Tetragonal Li2ScAlO4 from first principles

Li2ScAlO4 was built from Li2LaAlO4 (I-42m) by replacing La by Sc.

How was it computed?
r2SCAN: meta-GGA DFT (VASP), gave the structure
G0W0@PBEsol: many-body GW (VASP), at the r2SCAN geometry

Computing times, on virtual CPUs of a shared Intel Xeon server
Method | k-points | One run
r2SCAN (VASP) | 7×7×7 | 2.8 min on 1 CPU
mBJ (VASP) | 7×7×7 | 3.2 min on 1 CPU
TASK (VASP) | 7×7×7 | 11 min on 1 CPU
HSE03 (VASP) | 4×4×4 | 4.1 min on 12 CPUs
HSE06 (VASP) | 4×4×4 | 3.8 min on 12 CPUs
G0W0@PBEsol (VASP) | 4×4×4 | 7.4 min on 16 CPUs
evGW0@r2SCAN (VASP) | 4×4×4 | 15 min on 16 CPUs
G0W0+BSE (VASP) | 5×5×5 | 7.7 min on 16 CPUs
One run is the wall time to compute the 8-atom cell from scratch, at fixed geometry with those k-points, plus any analysis of its bands, orbitals and charges, which differs between methods. The time of a method with +BSE in its name includes its semilocal bands and screening, but not the run whose gap it borrows.

The cell's proportions changed by 48% as it relaxed. The G0W0@PBEsol gap is rough, as its basis and k-mesh aren't fully converged. For the thermal conductivity, force constants were fitted to randomly displaced supercells, with k-meshes of their own, for the phonons' Boltzmann equation with three-phonon, four-phonon and isotope scattering. The crystal is perfect, ordered and at its 0 K volume, and conduction and scattering by electrons are left out. With r2SCAN or PBEsol, half of about 90 measured crystals came within a fifth and nine in ten within a factor of 2, not counting the softest and most anharmonic, for which no value is given. Where no program gave Born charges under r2SCAN, PBEsol's were used, which in eleven tests changed a value by up to 4%. A random alloy can conduct several times less than an ordered one, and tens of times less if its masses differ widely. A learned potential lacks long-range dipole forces, and is typically 10 to 25% from DFT.

Where are the atoms?
The crystal is tetragonal (I-42m). Its primitive cell in fractional coordinates:
a, b, c = 5.275, 5.275, 5.275 Å; α, β, γ = 128.87°, 128.87°, 75.22°
Li 0.75 0.25 0.5
Li 0.25 0.75 0.5
O 0.6114 0.6114 0.4587
O 0.3886 0.8473 0
O 0.1527 0.1527 0.5413
O 0.8473 0.3886 0
Al 0.5 0.5 0
Sc 0 0 0

What does the calculation predict?
Band gap (eV): r2SCAN gives 5.56, G0W0@PBEsol gives 6.93
Formation energy (eV/atom): r2SCAN gives −3.031
Volume per atom (Å³): r2SCAN gives 10.83
Mean lattice thermal conductivity at 300 K (W/(m K)): r2SCAN gives 15.8

In r2SCAN the gap is indirect; the valence edge is mainly O p. The self-consistent evGW0@r2SCAN in the program VASP gives a band gap of 7.58 eV. Excitons were added by the Bethe-Salpeter equation (G0W0+BSE, in VASP), on PBEsol bands moved rigidly to the gap of G0W0@PBEsol. In tests, such excitons' binding energies lay up to 35% above those of published calculations. The ions are held still. In a polar crystal their screening weakens the real binding, at times severalfold if it is well under 1 eV. The equation's k-mesh and limited bands can put its refractive index 5% off, or 10% near the absorption edge. Too narrow a borrowed gap puts the excitons too low by as much, and an index too high. In G0W0+BSE, the lowest direct exciton's binding energy is 1.28 eV, the lowest bright exciton's energy is 5.91 eV and the mean refractive index at 589 nm is 1.89. The binding energy counts from the smallest direct gap, and that exciton is dark or weak.

What is known of its stability?
At 0 K, PBEsol in the program VASP finds no imaginary vibration at the zone centre.